Relaxed structures: Cr3P

Biaxial strain was applied to Cr3P in the (110) plane. Positive strain is tensile. The atoms and the rest of the lattice relaxed, so that the only stress is the imposed one.

Cr3P (I-42m), unstable to distortion according to a learned potential, relaxed in PBE (VASP):
{"group": "I-42m", "cell": {"a": 9.045, "c": 4.485}, "sites": [["Cr", "8f", 0, 0.3544, 0], ["Cr", "8i", 0.0882, 0.0882, 0.7719], ["Cr", "8i", 0.2049, 0.2049, 0.2457], ["P", "8g", 0, 0.2883, 0.5]]}

Cr3P (I-42m), -1% biaxial strain in the (110) plane, relaxed in PBE (VASP):
{"group": "Fmm2", "cell": {"a": 12.663, "b": 12.888, "c": 4.44}, "sites": [["Cr", "8c", 0, 0.0879, 0.2286], ["Cr", "8c", 0, 0.2055, 0.7564], ["Cr", "8d", 0.0886, 0, 0.7715], ["Cr", "8d", 0.2054, 0, 0.2454], ["Cr", "16e", 0.1771, 0.1776, 0.9995], ["P", "16e", 0.1441, 0.1441, 0.4995]]}

Cr3P (I-42m), -2% biaxial strain in the (110) plane, relaxed in PBE (VASP):
{"group": "Fmm2", "cell": {"a": 12.535, "b": 12.989, "c": 4.395}, "sites": [["Cr", "8c", 0, 0.0875, 0.2288], ["Cr", "8c", 0, 0.2063, 0.7585], ["Cr", "8d", 0.0889, 0, 0.7711], ["Cr", "8d", 0.2058, 0, 0.2453], ["Cr", "16e", 0.177, 0.178, 0.999], ["P", "16e", 0.144, 0.1441, 0.4991]]}

Cr3P (I-42m), -3% biaxial strain in the (110) plane, relaxed in PBE (VASP):
{"group": "Fmm2", "cell": {"a": 12.407, "b": 13.1, "c": 4.35}, "sites": [["Cr", "8c", 0, 0.087, 0.2287], ["Cr", "8c", 0, 0.2078, 0.7612], ["Cr", "8d", 0.0893, 0, 0.7704], ["Cr", "8d", 0.2061, 0, 0.2451], ["Cr", "16e", 0.1771, 0.1782, 0.9985], ["P", "16e", 0.1437, 0.1441, 0.4988]]}

Cr3P (I-42m), -3% biaxial strain in the (110) plane, other dimensions held, relaxed in PBE (VASP):
{"group": "Fmm2", "cell": {"a": 12.407, "b": 12.791, "c": 4.35}, "sites": [["Cr", "8c", 0, 0.0876, 0.2288], ["Cr", "8c", 0, 0.2071, 0.7606], ["Cr", "8d", 0.0889, 0, 0.7706], ["Cr", "8d", 0.2065, 0, 0.2428], ["Cr", "16e", 0.1771, 0.1779, 0.9993], ["P", "16e", 0.144, 0.1441, 0.4994]]}
